Relaxed structures: Cd5STe4

In Cd5STe4, one Te atom in 12 (site 2 of 4) was replaced by As or I. All runs used one cell of 30 atoms, in which the atoms and the lattice relaxed.

As substituting for Te (site 2 of 4) in Cd5STe4 (Cm), 1 in 12, spin-polarized, relaxed in PBEsol (VASP):
30
Lattice="-6.6958 3.8759 -0.0082 6.6871 3.8608 0.0164 -2.2625 -1.3062 -18.3627" pbc="T T T"
Te -2.272 1.27 -17.598
Te 2.19 1.265 -17.59
Te -0.045 5.134 -17.59
Cd -2.263 1.259 -14.801
Cd 2.212 1.277 -14.791
Cd -0.05 5.147 -14.793
Te -0.03 -0.017 -13.753
Te -2.271 3.84 -13.753
Te 2.181 3.85 -13.745
Cd -0.164 -0.095 -10.923
Cd 2.369 3.773 -10.919
Cd -2.244 4.041 -10.927
Te -4.484 2.575 -10.044
Te -0.021 2.566 -10.036
As 4.434 2.56 -9.998
Cd 4.459 2.575 -7.434
Cd -4.468 2.581 -7.255
Cd -0.007 2.576 -7.247
Te -2.241 1.251 -6.244
Te 2.253 1.301 -6.24
Te -0.046 5.17 -6.236
Cd -2.236 1.288 -3.442
Cd 2.226 1.285 -3.436
Cd -0.011 5.156 -3.434
S -0.003 -0.002 -2.809
S -2.242 3.865 -2.809
S 2.217 3.863 -2.801
Cd 0.002 0.001 -0.29
Cd -2.236 3.871 -0.291
Cd 2.226 3.865 -0.283

I substituting for Te (site 2 of 4) in Cd5STe4 (Cm), 1 in 12, spin-polarized, relaxed in PBEsol (VASP):
30
Lattice="-6.7808 3.9139 0.0002 6.7817 3.9154 -0.0004 -2.2599 -1.3047 -18.5196" pbc="T T T"
Te -2.263 1.305 -17.807
Te 2.256 1.302 -17.803
Te 0 5.217 -17.807
Cd -2.26 1.335 -15.026
Cd 2.231 1.288 -15.023
Cd 0.027 5.204 -15.026
Te -0.025 -0.015 -13.988
Te -2.26 3.941 -13.991
Te 2.283 3.902 -13.991
Cd 0.148 0.086 -11.227
Cd -2.258 3.747 -11.23
Cd 2.117 4.001 -11.23
Te -4.517 2.61 -10.064
Te 0.003 2.612 -10.064
I 4.523 2.611 -10.094
Cd -4.517 2.611 -7.219
Cd 0.003 2.612 -7.219
Cd 4.524 2.612 -7.012
Te -2.257 1.336 -6.226
Te 2.237 1.292 -6.226
Te 0.029 5.207 -6.226
Cd -2.259 1.309 -3.327
Cd 2.257 1.303 -3.327
Cd 0.005 5.219 -3.328
S -0.003 -0.002 -2.825
S -2.259 3.918 -2.832
S 2.265 3.914 -2.832
Cd -0.005 -0.003 -0.307
Cd -2.264 3.914 -0.315
Cd 2.258 3.912 -0.315
